Relaxed structures: YCuAs2

One point defect at a time was put into YCuAs2: Cu-on-Y antisite; Cu interstitial; O interstitial. The perfect cell has 32 atoms. Its lattice was held, and the atoms relaxed.

YCuAs2 (C2/m), relaxed in r2SCAN:
{"group": "C2/m", "cell": {"a": 5.487, "b": 5.487, "c": 10.331, "beta": 105.4}, "sites": [["As", "4e", 0.25, 0.25, 0], ["As", "4i", 0.1717, 0.5, 0.343], ["Cu", "4h", 0, 0.2501, 0.5], ["Y", "4i", 0.1185, 0, 0.2367]]}

YCuAs2 (C2/m), relaxed in PBEsol:
{"group": "C2/m", "cell": {"a": 5.452, "b": 5.452, "c": 10.126, "beta": 105.62}, "sites": [["As", "4e", 0.25, 0.25, 0], ["As", "4i", 0.1707, 0.5, 0.3408], ["Cu", "4h", 0, 0.2502, 0.5], ["Y", "4i", 0.1195, 0, 0.2386]]}

A neutral Cu-on-Y antisite in YCuAs2 (C2/m), 32-atom cell, relaxed in r2SCAN:
32
Lattice="0 -7.7603 0 7.7603 0 0 -1.9401 -1.9401 9.96" pbc="T T T"
As 3.767 -5.749 -0.001
As 2.012 -3.994 -0.001
Y 0.015 -7.745 2.339
Y 3.892 -7.747 2.31
Y 0.013 -3.868 2.31
As 1.973 -5.787 3.384
As 5.815 -5.787 3.384
Cu 3.884 -3.876 3.363
As 1.974 -1.945 3.384
As 5.816 -1.944 3.39
Cu 1.965 -7.743 4.931
Cu 5.829 -7.74 4.926
Cu 0.017 -5.796 4.931
Cu 0.02 -1.932 4.926
Cu 3.895 -5.839 4.971
Cu 1.922 -3.866 4.971
Cu 5.867 -3.869 4.964
Cu 3.892 -1.894 4.964
As 0.016 -7.744 6.479
As 3.893 -7.745 6.526
As 0.015 -3.867 6.526
As 3.891 -3.869 6.533
Y 5.833 -1.927 7.528
Y 1.953 -5.807 7.593
Y 5.839 -5.813 7.563
Y 1.948 -1.921 7.563
As 5.682 -7.721 9.892
As 5.698 -3.825 9.913
As 0.039 -2.078 9.892
As 3.936 -2.062 9.913
As 3.911 -5.979 9.956
As 1.781 -3.849 9.956

A neutral Cu-on-Y antisite in YCuAs2 (C2/m), 32-atom cell, relaxed in PBEsol:
32
Lattice="0 -7.7098 0 7.7098 0 0 -1.9274 -1.9274 9.7522" pbc="T T T"
As 3.769 -5.729 0.01
As 5.791 -3.963 0.005
As 1.981 -3.94 0.01
As 3.747 -1.919 0.005
Y 0.01 -7.7 2.309
Y 3.865 -7.703 2.281
Y 0.007 -3.845 2.281
Cu 3.86 -3.85 3.249
As 1.965 -5.745 3.28
As 5.766 -5.745 3.281
As 1.965 -1.944 3.281
As 5.768 -1.942 3.289
Cu 1.954 -7.696 4.825
Cu 5.782 -7.693 4.822
Cu 0.013 -5.756 4.825
Cu 0.017 -1.928 4.822
Cu 3.865 -5.801 4.87
Cu 1.909 -3.845 4.87
Cu 5.824 -3.847 4.867
Cu 3.863 -1.886 4.867
As 0.014 -7.695 6.355
As 3.864 -7.696 6.421
As 0.013 -3.846 6.421
As 3.863 -3.847 6.421
Y 1.939 -5.771 7.42
Y 5.796 -5.776 7.392
Y 1.934 -1.913 7.392
Y 5.793 -1.916 7.364
As 5.685 -7.682 9.692
As 5.692 -3.822 9.707
As 0.028 -2.025 9.692
As 3.888 -2.018 9.707

A neutral Cu interstitial in YCuAs2 (C2/m), 32-atom cell, relaxed in r2SCAN:
33
Lattice="0 -7.7603 0 7.7603 0 0 -1.9401 -1.9401 9.96" pbc="T T T"
As 1.939 -7.726 0.01
As 1.941 -3.914 0.01
As 3.914 -1.941 0.01
As 7.726 -1.94 0.01
Cu 5.821 -5.82 1.203
Y 0.029 -7.789 2.366
Y 3.851 -7.789 2.364
Y 0.03 -3.85 2.364
Y 3.852 -3.851 2.366
As 1.941 -5.821 3.388
As 1.941 -1.939 3.436
As 5.819 -1.939 3.388
As 5.819 -5.821 3.548
Cu 1.945 -7.755 4.989
Cu 5.815 -7.817 4.988
Cu 0.057 -5.819 4.98
Cu 3.824 -5.826 4.988
Cu 1.94 -3.886 4.981
Cu 5.821 -3.823 4.98
Cu -0.006 -1.94 4.981
Cu 3.885 -1.936 4.989
As -0.001 -7.759 6.541
As -0.001 -3.881 6.544
As 3.881 -3.881 6.541
As 3.881 -7.76 6.56
Y 1.932 -5.814 7.589
Y 5.827 -5.813 7.593
Y 1.932 -1.948 7.591
Y 5.827 -1.948 7.589
As -1.777 -7.76 9.9
As 1.777 -7.76 9.9
As 3.88 -5.657 9.9
As 3.881 -2.103 9.9

A neutral Cu interstitial in YCuAs2 (C2/m), 32-atom cell, relaxed in PBEsol:
33
Lattice="0 -7.7098 0 7.7098 0 0 -1.9274 -1.9274 9.7522" pbc="T T T"
As 1.928 -7.693 0.01
As 1.926 -3.871 0.008
As 3.872 -1.927 0.01
As 7.693 -1.929 0.008
Cu 5.784 -5.78 1.184
Y 0.021 -7.73 2.334
Y 3.835 -7.73 2.333
Y 0.022 -3.833 2.332
Y 3.835 -3.834 2.334
As 1.928 -5.783 3.293
As 1.928 -1.927 3.338
As 5.781 -1.926 3.293
As 5.781 -5.784 3.505
Cu 5.776 -7.776 4.894
Cu 1.932 -7.709 4.879
Cu 0.066 -5.783 4.885
Cu 3.789 -5.788 4.894
Cu 1.928 -3.857 4.871
Cu 5.782 -3.789 4.885
Cu -0.002 -1.927 4.871
Cu 3.856 -1.923 4.879
As 0.003 -7.712 6.427
As 3.852 -7.713 6.449
As 0.003 -3.852 6.427
As 3.852 -3.852 6.427
Y 1.917 -5.774 7.41
Y 5.79 -5.775 7.408
Y 1.918 -1.937 7.413
Y 5.791 -1.937 7.41
As -1.774 -7.709 9.68
As 1.775 -7.708 9.683
As 3.855 -5.629 9.68
As 3.856 -2.08 9.683

A neutral O interstitial in YCuAs2 (C2/m), 32-atom cell, relaxed in r2SCAN:
33
Lattice="0 -7.7603 0 7.7603 0 0 -1.9401 -1.9401 9.96" pbc="T T T"
As 1.907 -7.657 0.001
As 5.87 -7.669 0.027
As 3.74 -5.761 0.029
As 7.459 -5.767 0.003
As 1.916 -3.875 0.015
As 5.866 -3.864 0.036
As 7.576 -1.873 0.036
O 4.076 -1.877 1.284
Y 0.021 -7.718 2.422
Y 3.934 -7.732 2.437
Y 0.021 -3.803 2.422
Y 3.932 -3.786 2.436
As 1.964 -5.759 3.433
As 5.861 -5.754 3.456
As 1.93 -1.882 3.533
As 5.916 -1.888 3.577
Cu 1.964 -7.67 5.023
Cu 5.886 -7.664 5.038
Cu 0.043 -5.759 5.018
Cu 3.908 -5.751 5.003
Cu 1.961 -3.852 5.041
Cu 3.911 -1.892 5.003
Cu 5.87 -3.856 5.064
Cu 0.054 -1.885 5.088
As 0.035 -7.681 6.612
As 3.934 -7.698 6.554
As 0.049 -3.841 6.633
As 3.909 -3.825 6.585
Y 2.007 -5.812 7.582
Y 5.852 -5.762 7.634
Y 5.855 -1.881 7.61
Y 1.999 -1.831 7.565
As 1.36 -3.822 9.655

A neutral O interstitial in YCuAs2 (C2/m), 32-atom cell, relaxed in PBEsol:
33
Lattice="0 -7.7098 0 7.7098 0 0 -1.9274 -1.9274 9.7522" pbc="T T T"
As 1.886 -7.583 0.007
As 5.817 -7.634 0.025
As 3.746 -5.726 0.033
As 7.425 -5.728 0
As 1.893 -3.87 0.018
As 5.815 -3.82 0.034
As 7.557 -1.863 0.034
O 4.071 -1.865 1.268
Y 0.019 -7.668 2.385
Y 3.904 -7.677 2.404
Y 0.019 -3.778 2.385
Y 3.902 -3.768 2.4
As 1.949 -5.722 3.341
As 5.82 -5.716 3.362
As 1.919 -1.87 3.436
As 5.873 -1.876 3.482
Cu 1.949 -7.622 4.919
Cu 5.845 -7.615 4.932
Cu 0.04 -5.722 4.914
Cu 3.881 -5.714 4.903
Cu 1.946 -3.825 4.936
Cu 3.883 -1.88 4.904
Cu 5.828 -3.831 4.957
Cu 0.053 -1.871 4.98
As 3.908 -7.648 6.439
As 0.031 -7.632 6.499
As 0.047 -3.815 6.514
As 3.88 -3.801 6.472
Y 1.991 -5.775 7.412
Y 5.814 -1.868 7.436
Y 1.983 -1.819 7.395
Y 5.811 -5.725 7.458
As 1.356 -3.796 9.422
